Relaxed structures: Ag5Se

Films of Ag5Se with (10-10) faces were cut to different thicknesses. Each has the bulk's composition, and bare surfaces. The in-plane lattice was held at the bulk's, and all atoms relaxed.

Ag5Se (P-62m), relaxed in PBEsol:
{"group": "P-62m", "cell": {"a": 5.041, "c": 4.708}, "sites": [["Ag", "2c", "1/3", "2/3", 0], ["Ag", "3g", 0, 0.3392, 0.5], ["Se", "1a", 0, 0, 0]]}

The (10-10) surface of Ag5Se (P-62m), 4.4 Å film, relaxed in PBEsol:
6
Lattice="4.7081 0 0 0 5.0406 0 0 0 15.9613" pbc="T T F"
Ag 0 0.061 6.598
Ag 2.354 1.569 6.597
Se 0 2.667 7.981
Ag 2.354 4.154 7.981
Ag 0 0.061 9.363
Ag 2.354 1.569 9.365

The (10-10) surface of Ag5Se (P-62m), 4.4 Å film, relaxed in r2SCAN:
6
Lattice="4.7715 0 0 0 5.1204 0 0 0 15.9613" pbc="T T F"
Ag 0 0.074 6.577
Ag 2.386 1.562 6.578
Se 0 2.747 7.981
Ag 2.386 4.221 7.981
Ag 0 0.074 9.385
Ag 2.386 1.562 9.384

The (10-10) surface of Ag5Se (P-62m), 8.7 Å film, relaxed in PBEsol:
12
Lattice="4.7081 0 0 0 5.0406 0 0 0 20.3266" pbc="T T F"
Ag 0 0.156 6.641
Ag 2.354 1.626 6.708
Se 0 2.71 6.938
Ag 2.354 4.158 8.038
Ag 2.354 1.526 9.507
Ag 0 4.946 9.519
Ag 0 2.426 10.807
Ag 2.354 4.046 10.82
Ag 2.354 1.637 12.288
Se 0 0.19 13.388
Ag 2.354 4.146 13.619
Ag 0 2.676 13.686

The (10-10) surface of Ag5Se (P-62m), 13.1 Å film, relaxed in PBEsol:
18
Lattice="4.7081 0 0 0 5.0406 0 0 0 24.6919" pbc="T T F"
Se 0 2.865 6.15
Ag 2.354 1.805 6.648
Ag 0 0.325 6.854
Ag 2.354 4.204 8.026
Ag 2.354 1.545 9.458
Ag 0 4.866 9.529
Ag 0 2.357 10.849
Ag 2.354 3.997 10.86
Ag 2.354 1.549 12.346
Se 0 4.929 12.346
Ag 0 2.357 13.843
Ag 2.354 3.997 13.832
Ag 2.354 1.545 15.234
Ag 0 4.866 15.163
Ag 2.354 4.204 16.666
Ag 0 0.325 17.838
Ag 2.354 1.805 18.044
Se 0 2.865 18.542

The (10-10) surface of Ag5Se (P-62m), 13.1 Å film, relaxed in r2SCAN:
18
Lattice="4.7715 0 0 0 5.1204 0 0 0 24.6919" pbc="T T F"
Se 0 2.849 6.061
Ag 2.386 1.831 6.593
Ag 0 0.274 6.736
Ag 2.386 4.285 7.979
Ag 2.386 1.569 9.432
Ag 0 4.984 9.467
Ag 0 2.429 10.797
Ag 2.386 4.051 10.814
Ag 2.386 1.618 12.346
Se 0 5.044 12.346
Ag 0 2.429 13.895
Ag 2.386 4.051 13.878
Ag 0 4.984 15.224
Ag 2.386 1.569 15.26
Ag 2.386 4.285 16.713
Ag 0 0.274 17.956
Ag 2.386 1.831 18.099
Se 0 2.849 18.631

The (10-10) surface of Ag5Se (P-62m), 17.5 Å film, relaxed in PBEsol:
24
Lattice="4.7081 0 0 0 5.0406 0 0 0 29.0572" pbc="T T F"
Se 0 2.798 6.108
Ag 2.354 1.801 6.644
Ag 0 0.261 6.8
Ag 2.354 4.231 8.033
Ag 2.354 1.6 9.456
Ag 0 4.968 9.516
Ag 0 2.444 10.834
Ag 2.354 4.076 10.855
Ag 2.354 1.62 12.329
Se 0 4.965 12.387
Ag 0 2.433 13.786
Ag 2.354 4.088 13.83
Ag 2.354 1.568 15.228
Ag 0 4.953 15.271
Se 0 2.444 16.67
Ag 2.354 4.14 16.729
Ag 2.354 1.555 18.202
Ag 0 4.965 18.223
Ag 0 2.448 19.542
Ag 2.354 4.12 19.601
Ag 2.354 1.711 21.024
Ag 0 2.781 22.257
Ag 2.354 4.322 22.413
Se 0 0.277 22.95

The (10-10) surface of Ag5Se (P-62m), 17.5 Å film, relaxed in r2SCAN:
24
Lattice="4.7715 0 0 0 5.1204 0 0 0 29.0572" pbc="T T F"
Se 0 2.789 5.963
Ag 2.386 1.836 6.547
Ag 0 0.217 6.658
Ag 2.386 4.31 7.95
Ag 2.386 1.613 9.394
Ag 0 5.067 9.416
Ag 0 2.498 10.739
Ag 2.386 4.114 10.779
Ag 2.386 1.677 12.297
Se 0 5.066 12.36
Ag 0 2.493 13.761
Ag 2.386 4.163 13.835
Ag 2.386 1.603 15.222
Ag 0 5.054 15.297
Se 0 2.505 16.698
Ag 2.386 4.237 16.76
Ag 2.386 1.554 18.279
Ag 0 5.059 18.318
Ag 0 2.507 19.641
Ag 2.386 4.173 19.663
Ag 2.386 1.75 21.107
Ag 0 2.777 22.399
Ag 2.386 4.396 22.51
Se 0 0.229 23.094
